Tetragonal HfTi2Au from first principles

This crystal was modelled from HfZr2Pd (P4/mmm) by replacing Pd by Au, then replacing Zr by Ti.

Our DFT code relaxed the cell in r2SCAN, with our DFT code's soft PAW datasets, plane waves to 500 eV, Gaussian smearing of 0.1 eV. That geometry also served for RPA@r2SCAN (VASP). A copy was also relaxed with the hybrid HSE06 (our DFT code) and PBEsol (our DFT code).

Computing times, on virtual CPUs of a shared Intel Xeon server
Method | k-points | One run
r2SCAN (our DFT code) | 11×11×4 | 79 s on 1 CPU
PBEsol (our DFT code) | 11×11×4 | 52 s on 1 CPU
MS-B86bl (VASP) | 11×11×4 | not given
r2SCAN+SOC (our DFT code) | 11×11×4 | 3.2 min on 1 CPU
HSE06 (our DFT code) | 9×9×3 | 1.9 min on 2 CPUs
HISS (our DFT code) | 9×9×3 | 1.7 min on 2 CPUs
RPA@r2SCAN (VASP) | n/a | not given
PBEsol+DMFT (w2dynamics) | 16×16×6 | not given
One run is the wall time to compute the 4-atom cell from scratch, at fixed geometry with those k-points, plus any analysis of its bands, orbitals and charges, which differs between methods. The RPA's time for a cell covers about twenty starts of its program, on the primitive cell and several k-meshes, which count as one run. DMFT's k-points and times are for primitive cells, which can have fewer atoms, and one run covers its bands and all the iterations of its loop.

The RPA's numerical error is about 5 meV per atom in a crystal with a clear gap and 15 in one without, or at times three times that, so it doesn't resolve smaller differences. HSE06 tends to make a metal's bands too wide and its moments too large, so a GGA is often nearer to measurement. The density of states is a broadened average over interpolated bands, and can be 20% or more from the value at the Fermi level itself.

The crystal is tetragonal (P4/mmm). Its primitive cell in extended XYZ format, in Å:
4
Lattice="3.0517 0 0 0 3.0517 0 0 0 7.8557" pbc="T T T"
Ti 1.526 1.526 2.072
Ti 1.526 1.526 5.784
Au 0 0 3.928
Hf 0 0 0

At 0 K, r2SCAN finds no imaginary vibration at the zone centre, though the machine-learned potential PET-OMat-S finds it unstable, with imaginary vibration in a supercell of 64 atoms (down to 29i cm⁻¹).

Formation energy (eV/atom): r2SCAN gives −0.239, HSE06 gives −0.196, PBEsol gives −0.245, RPA@r2SCAN gives −0.225
Volume per atom (Å³): r2SCAN gives 18.29, HSE06 gives 18.42, PBEsol gives 17.74
Bulk modulus (GPa): HSE06 gives 130, PBEsol gives 132
Density of states at E_F (states/eV per atom): r2SCAN gives 0.94, HSE06 gives 0.54, PBEsol gives 0.96
Shear modulus (GPa): HSE06 gives 68, PBEsol gives 53
Debye temperature from elasticity (K): HSE06 gives 319, PBEsol gives 281
Highest phonon at Γ (cm⁻¹): r2SCAN gives 225, HSE06 gives 242, PBEsol gives 227

It has no band gap in r2SCAN, and the states at the Fermi level are mainly Ti d. It has none in HSE06 or HISS either. Dynamical mean-field theory (PBEsol+DMFT in w2dynamics; U = 3.7 eV and J = 0.57 eV on Ti d) describes the paramagnet at 600 K. Such results depend on U and J. The paramagnet is a Fermi liquid. It has a mass enhancement of 1.2 and no large unscreened d moment.